Crystal record: TiMo6Al (Pm-3)

This crystal was built from TaMo6Al (Pm-3; itself made from Mo3Al by substitution) by replacing Ta by Ti.

VASP relaxed the cell in PBE, with PBE PAW potentials (Al, Ti_sv, Mo_sv), a 450 eV cutoff, Gaussian smearing of 0.1 eV. A copy was also relaxed with the machine-learned potential SevenNet-0.

Computing times, on virtual CPUs of a shared server
Method | k-points | One run
PBE (VASP) | 8×8×8 | not given
r2SCAN (GPAW) | 8×8×8 | 4.1 min on 8 CPUs
SevenNet-0 | n/a | under 1 s on 1 CPU
One run is the wall time to compute the 8-atom cell from scratch, at fixed geometry with those k-points, plus any analysis of its bands, orbitals and charges, which differs between methods.

The density of states is a broadened average over interpolated bands, and can be 20% or more from the value at the Fermi level itself.

The crystal is cubic (Pm-3). Its primitive cell in extended XYZ format, in Å:
8
Lattice="-5.0041 0 0 0 0 5.0041 0 5.0041 0" pbc="T T T"
Al -2.502 2.502 2.502
Mo -3.754 0 2.502
Mo -1.25 0 2.502
Mo 0 2.502 1.25
Mo 0 2.502 3.754
Mo -2.502 3.754 0
Mo -2.502 1.25 0
Ti 0 0 0

Method | Formation energy (eV/atom) | Volume per atom (Å³) | Bulk modulus (GPa) | Density of states at E_F (states/eV per atom)
PBE | −0.119 | 15.66 | n/a | 0.72
SevenNet-0 | −0.275 | 15.60 | 243 | n/a

It has no band gap in PBE, and the states at the Fermi level are mainly Mo d.

At 0 K, SevenNet-0 finds no imaginary vibration in a supercell of 64 atoms.